Relaxed structures: URuSn

In URuSn, one Sn atom in 9 was replaced by Al or In. All runs used one cell of 27 atoms, in which the atoms and the lattice relaxed.

URuSn (P31m), spin-polarized, relaxed in PBEsol:
{"group": "P31m", "cell": {"a": 7.225, "c": 3.957}, "sites": [["Ru", "1a", 0, 0, 0.5001], ["Ru", "2b", "1/3", "2/3", 0.9998], ["Sn", "3c", 0, 0.2533, 0.0001], ["U", "3c", 0, 0.5856, 0.5]]}

Al substituting for Sn in URuSn (P31m), 1 in 9, spin-polarized, relaxed in PBEsol:
27
Lattice="7.1908 0.0264 3.9716 -3.5726 6.1879 3.9718 -3.6183 -6.2142 3.9716" pbc="T T T"
U -1.51 -2.584 1.919
U 2.993 0.016 1.919
Ru -0.011 0.018 1.971
U -1.502 2.602 1.98
Sn 0.931 -1.613 3.898
Sn -2.728 -4.577 3.978
Sn -1.803 -0.063 3.985
Sn 5.328 0.074 3.978
Sn 0.956 1.53 3.985
Sn -2.678 4.639 3.966
U -1.466 2.54 5.892
U 2.044 -3.541 6.034
U -1.369 -2.623 6.023
Ru 0.079 -0.137 5.958
U 2.956 -0.126 6.023
U -4.226 0.003 5.959
U 2.11 3.661 5.959
Ru -3.601 -2.098 7.919
Sn -1.769 -0.021 7.926
Sn 0.902 1.522 7.926
Ru -3.619 1.998 7.874
Ru 3.617 2.07 7.919
Ru 0.079 4.133 7.874
Ru 0.01 -3.957 8.032
Ru 3.422 -1.987 8.032
Al 0.856 -1.482 8.019
Ru -0.004 0.006 9.946

Al substituting for Sn in URuSn (P31m), 1 in 9, spin-polarized, relaxed in r2SCAN (doubtful):
27
Lattice="7.2628 0.0116 4.0631 -3.6268 6.2818 4.073 -3.6415 -6.284 4.0631" pbc="T T T"
U -1.555 -2.648 1.953
Ru -0.018 0.031 2.028
U 3.07 0.023 1.953
U -1.556 2.694 2.041
Sn 0.931 -1.613 3.993
Sn -2.752 -4.658 4.069
Sn -1.802 -0.048 4.077
Sn 5.411 0.054 4.069
Sn 0.942 1.536 4.077
Sn -2.738 4.742 4.08
U -1.515 2.623 6.031
Ru 0.08 -0.139 6.093
U -4.236 0.002 6.102
U 2.116 3.669 6.102
U 2.051 -3.553 6.166
U -1.433 -2.661 6.163
U 3.021 -0.09 6.163
Ru -3.628 -2.117 8.094
Sn -1.759 -0.015 8.112
Sn 0.892 1.515 8.112
Ru -3.655 2.025 8.083
Ru 3.647 2.084 8.094
Ru 0.074 4.177 8.083
Ru 0.041 -4.007 8.246
Ru 3.449 -2.039 8.246
Al 0.848 -1.469 8.188
Ru -0.001 0.001 10.172

In substituting for Sn in URuSn (P31m), 1 in 9, spin-polarized, relaxed in PBEsol:
27
Lattice="7.2144 -0.0096 3.9609 -3.6156 6.2625 3.9611 -3.5989 -6.2527 3.9609" pbc="T T T"
U -1.503 2.604 1.937
U -1.464 -2.616 1.996
Ru 0.026 -0.045 1.983
U 2.997 -0.04 1.996
Sn -1.843 0.012 3.926
Sn 0.911 1.602 3.926
Sn -2.69 4.659 3.939
Sn -2.666 -4.693 3.981
Ru 0.02 -4.167 4.004
Ru 3.599 -2.101 4.004
Sn 0.913 -1.581 4.005
Sn 5.398 -0.038 3.981
U -1.528 -2.552 5.924
U -4.213 0.017 5.944
U 2.974 0.048 5.924
Ru -0.048 0.083 5.917
U 2.092 3.657 5.944
U 2.123 -3.676 5.969
U -1.502 2.602 5.956
Ru 0.038 -4.204 7.9
Ru -3.591 -2.069 7.899
Ru 3.621 -2.135 7.9
In 0.899 -1.557 7.899
Sn -1.815 0 7.936
Sn 0.907 1.572 7.936
Ru 3.588 2.075 7.899
Ru -0.012 0.021 9.925
